Relaxed structures: TaNbO5

Hydrostatic pressure was applied to TaNbO5. The atoms and the lattice relaxed at each pressure.

TaNbO5 (Cmcm), unstable to distortion according to a learned potential, relaxed in PBE (VASP):
{"group": "Cmcm", "cell": {"a": 7.462, "b": 9.632, "c": 7.466}, "sites": [["Nb", "4c", 0, 0.049, 0.75], ["O", "4a", 0, 0, 0], ["O", "4b", 0, 0.5, 0], ["O", "4c", 0, 0.2467, 0.75], ["O", "8g", 0.2464, 0.0109, 0.25], ["Ta", "4c", 0, 0.4432, 0.75]]}

TaNbO5 (Cmcm), unstable to distortion according to a learned potential, relaxed in rSCAN (VASP):
{"group": "Cmcm", "cell": {"a": 7.413, "b": 9.571, "c": 7.416}, "sites": [["Nb", "4c", 0, 0.0497, 0.75], ["O", "4a", 0, 0, 0], ["O", "4b", 0, 0.5, 0], ["O", "4c", 0, 0.2475, 0.75], ["O", "8g", 0.2469, 0.0094, 0.25], ["Ta", "4c", 0, 0.4439, 0.75]]}

TaNbO5 (Cmcm), unstable to distortion according to a learned potential, relaxed in PBEsol (CP2K) (doubtful: this method may have relaxed the cell to another structure than the given one):
{"group": "Cmcm", "cell": {"a": 7.397, "b": 9.559, "c": 7.415}, "sites": [["Nb", "4c", 0, 0.0604, 0.75], ["O", "4a", 0, 0, 0], ["O", "4b", 0, 0.5, 0], ["O", "4c", 0, 0.2588, 0.75], ["O", "8g", 0.2445, 0.4791, 0.25], ["Ta", "4c", 0, 0.4551, 0.75]]}

TaNbO5 (Cmcm), at 2 GPa, relaxed in PBE (VASP):
{"group": "Cmcm", "cell": {"a": 7.424, "b": 9.514, "c": 7.454}, "sites": [["Nb", "4c", 0, 0.043, 0.75], ["O", "4a", 0, 0, 0], ["O", "4b", 0, 0.5, 0], ["O", "4c", 0, 0.2423, 0.75], ["O", "8g", 0.2429, 0.0257, 0.25], ["Ta", "4c", 0, 0.4398, 0.75]]}

TaNbO5 (Cmcm), at 2 GPa, relaxed in rSCAN (VASP):
{"group": "Cmcm", "cell": {"a": 7.38, "b": 9.46, "c": 7.406}, "sites": [["Nb", "4c", 0, 0.0441, 0.75], ["O", "4a", 0, 0, 0], ["O", "4b", 0, 0.5, 0], ["O", "4c", 0, 0.2434, 0.75], ["O", "8g", 0.2435, 0.0233, 0.25], ["Ta", "4c", 0, 0.4407, 0.75]]}

TaNbO5 (Cmcm), at 2 GPa, relaxed in PBEsol (CP2K) (doubtful: this method may have relaxed the cell to another structure than the given one):
{"group": "Cmcm", "cell": {"a": 7.352, "b": 9.41, "c": 7.413}, "sites": [["Nb", "4c", 0, 0.0637, 0.75], ["O", "4a", 0, 0, 0], ["O", "4b", 0, 0.5, 0], ["O", "4c", 0, 0.2634, 0.75], ["O", "8g", 0.2406, 0.4628, 0.25], ["Ta", "4c", 0, 0.4623, 0.75]]}

TaNbO5 (Cmcm), at 4 GPa, relaxed in PBE (VASP):
{"group": "Cmcm", "cell": {"a": 7.369, "b": 9.341, "c": 7.454}, "sites": [["Nb", "4c", 0, 0.0339, 0.75], ["O", "4a", 0, 0, 0], ["O", "4b", 0, 0.5, 0], ["O", "4c", 0, 0.2361, 0.75], ["O", "8g", 0.2388, 0.0448, 0.25], ["Ta", "4c", 0, 0.4358, 0.75]]}

TaNbO5 (Cmcm), at 4 GPa, relaxed in rSCAN (VASP):
{"group": "Cmcm", "cell": {"a": 7.327, "b": 9.296, "c": 7.408}, "sites": [["Nb", "4c", 0, 0.035, 0.75], ["O", "4a", 0, 0, 0], ["O", "4b", 0, 0.5, 0], ["O", "4c", 0, 0.2371, 0.75], ["O", "8g", 0.2393, 0.043, 0.25], ["Ta", "4c", 0, 0.4365, 0.75]]}

TaNbO5 (Cmcm), at 4 GPa, relaxed in PBEsol (CP2K):
{"group": "Cmcm", "cell": {"a": 7.339, "b": 9.357, "c": 7.393}, "sites": [["Nb", "4c", 0, 0.0438, 0.75], ["O", "4a", 0, 0, 0], ["O", "4b", 0, 0.5, 0], ["O", "4c", 0, 0.2452, 0.75], ["O", "8g", 0.2431, 0.0287, 0.25], ["Ta", "4c", 0, 0.4425, 0.75]]}

TaNbO5 (Cmcm), at 8 GPa, relaxed in PBE (VASP):
{"group": "Cmcm", "cell": {"a": 7.22, "b": 8.573, "c": 7.371}, "sites": [["Nb", "4c", 0, 0.0236, 0.25], ["O", "4a", 0, 0, 0], ["O", "4b", 0, 0.5, 0], ["O", "4c", 0, 0.1994, 0.75], ["O", "8g", 0.233, 0.1197, 0.25], ["Ta", "4c", 0, 0.4131, 0.75]]}

TaNbO5 (Cmcm), at 8 GPa, relaxed in rSCAN (VASP):
{"group": "Cmcm", "cell": {"a": 7.184, "b": 8.478, "c": 7.316}, "sites": [["Nb", "4c", 0, 0.0273, 0.25], ["O", "4a", 0, 0, 0], ["O", "4b", 0, 0.5, 0], ["O", "4c", 0, 0.1972, 0.75], ["O", "8g", 0.2335, 0.1228, 0.25], ["Ta", "4c", 0, 0.4117, 0.75]]}

TaNbO5 (Cmcm), at 8 GPa, relaxed in PBEsol (CP2K):
{"group": "Cmcm", "cell": {"a": 7.182, "b": 8.407, "c": 7.328}, "sites": [["Nb", "4c", 0, 0.0292, 0.25], ["O", "4a", 0, 0, 0], ["O", "4b", 0, 0.5, 0], ["O", "4c", 0, 0.1978, 0.75], ["O", "8g", 0.236, 0.124, 0.25], ["Ta", "4c", 0, 0.4132, 0.75]]}
